RbMgTlF4 (I4mm)

This crystal was modelled from KMgTlF4 (I4mm) by replacing K by Rb.

How was it computed?
Our DFT code relaxed the cell in r2SCAN, with our DFT code's soft PAW datasets, plane waves to 500 eV, Gaussian smearing of 0.02 eV. That geometry also served for the hybrid HSE06 (our DFT code). A copy was also relaxed with PBEsol (our DFT code) and the machine-learned potential SevenNet-l3i5.

Computing times, on virtual CPUs of a shared AMD EPYC server
Method | k-points | One run
r2SCAN (our DFT code) | 6×6×6 | 27 s on 1 CPU
PBEsol (our DFT code) | 6×6×6 | 18 s on 1 CPU
mBEEF (VASP) | 6×6×6 | not given
rSCAN (GPAW) | 6×6×6 | not given
B3PW91 (VASP) | 4×4×4 | not given
HSE06 (our DFT code) | 4×4×4 | 41 s on 1 CPU
HSE06+BSE (VASP) | 7×7×7 | not given
SevenNet-l3i5 | n/a | under 1 s on 1 CPU
One run is the wall time to compute the 7-atom cell from scratch, at fixed geometry with those k-points, plus any analysis of its bands, orbitals and charges, which differs between methods. The time of a method with +BSE in its name includes its semilocal bands and screening, but not the run whose gap it borrows.

Spin-orbit coupling is left out of the properties listed below, though the crystal holds Tl.

Where are the atoms?
{"space_group": "I4mm (No. 107)", "abc_angstrom": [4.031, 4.031, 14.05], "angles": [90, 90, 90], "sites": [["F", "2a", 0, 0, 0.4928], ["F", "2a", 0, 0, 0.211], ["F", "4b", 0, 0.5, 0.351], ["Mg", "2a", 0, 0, 0.3528], ["Rb", "2a", 0, 0, 0.0058], ["Tl", "2a", 0, 0, 0.707]]}

Mg has 6 F at 1.97 to 2.02 Å.

What is known of its stability?
At 0 K, r2SCAN finds no imaginary vibration at the zone centre.

What does the calculation predict?
Property | Method and value
Band gap (eV) | r2SCAN gives 4.66, HSE06 gives 5.35, PBEsol gives 4.12
Formation energy (eV/atom) | r2SCAN gives −3.055, PBEsol gives −2.798, SevenNet-l3i5 gives −2.865
Volume per atom (Å³) | r2SCAN gives 16.30, PBEsol gives 16.20, SevenNet-l3i5 gives 17.24
Mean static permittivity | r2SCAN gives 13.6, PBEsol gives 15.6
Bulk modulus (GPa) | PBEsol gives 42, SevenNet-l3i5 gives 32
Harmonic-mean electron mass (m_e) | r2SCAN gives 0.638, PBEsol gives 0.626
Harmonic-mean hole mass (m_e) | r2SCAN gives 1.18, PBEsol gives 1.14

In r2SCAN the gap is direct; the valence edge is mainly F p and Tl s; the conduction edge is mainly Tl p. Excitons were added by the Bethe-Salpeter equation (HSE06+BSE, in VASP), on PBEsol bands moved rigidly to the gap of HSE06. In tests, such excitons' binding energies lay up to 35% above those of published calculations. The ions are held still. In a polar crystal their screening weakens the real binding, at times severalfold if it is well under 1 eV. The equation's k-mesh and limited bands can put its refractive index 5% off, or 10% near the absorption edge. HSE06's gap is often 1 to 3 eV too narrow in a wide-gap crystal, and about 1 eV in a thin film, which puts the excitons too low by as much, and an index up to 15% too high. In HSE06+BSE, the lowest direct exciton's binding energy is 0.97 eV, the lowest bright exciton's energy is 4.38 eV and the mean refractive index at 589 nm is 1.81. The binding energy counts from the smallest direct gap, and that exciton is bright.